Relaxed structures: Ba2Ag2CoO2Se2

In Ba2Ag2CoO2Se2, every Ag atom was replaced by Li, Cu or Au. Each began in the structure of Ba2Ag2CoO2Se2, and the atoms and the lattice relaxed within its symmetry.

Ba2Au2CoO2Se2 (I4/mmm), spin-polarized, unstable to distortion according to a learned potential, relaxed in r2SCAN (doubtful):
{"group": "I4/mmm", "cell": {"a": 4.204, "c": 20.088}, "sites": [["Au", "4d", 0, 0.5, 0.25], ["Ba", "4e", 0, 0, 0.4123], ["Co", "2a", 0, 0, 0], ["O", "4c", 0, 0.5, 0], ["Se", "4e", 0, 0, 0.1592]]}

Ba2Au2CoO2Se2 (I4/mmm), spin-polarized, unstable to distortion according to a learned potential, relaxed in HSE06 (doubtful):
{"group": "I4/mmm", "cell": {"a": 4.219, "c": 19.955}, "sites": [["Au", "4d", 0, 0.5, 0.25], ["Ba", "4e", 0, 0, 0.4124], ["Co", "2a", 0, 0, 0], ["O", "4c", 0, 0.5, 0], ["Se", "4e", 0, 0, 0.1606]]}

Ba2Au2CoO2Se2 (I4/mmm), held on the lattice of Ba2Ag2CoO2Se2, spin-polarized, relaxed in PBEsol:
{"group": "I4/mmm", "cell": {"a": 4.029, "c": 21.058}, "sites": [["Au", "4d", 0, 0.5, 0.25], ["Ba", "4e", 0, 0, 0.412], ["Co", "2a", 0, 0, 0], ["O", "4c", 0, 0.5, 0], ["Se", "4e", 0, 0, 0.1599]]}

Ba2Au2CoO2Se2 (I4/mmm), held on the lattice of Ba2Ag2CoO2Se2, spin-polarized, relaxed in r2SCAN (doubtful: a control may not isolate what it is meant to, or may not be quite as described):
{"group": "I4/mmm", "cell": {"a": 4.176, "c": 20.801}, "sites": [["Au", "4d", 0, 0.5, 0.25], ["Ba", "4e", 0, 0, 0.4127], ["Co", "2a", 0, 0, 0], ["O", "4c", 0, 0.5, 0], ["Se", "4e", 0, 0, 0.1606]]}
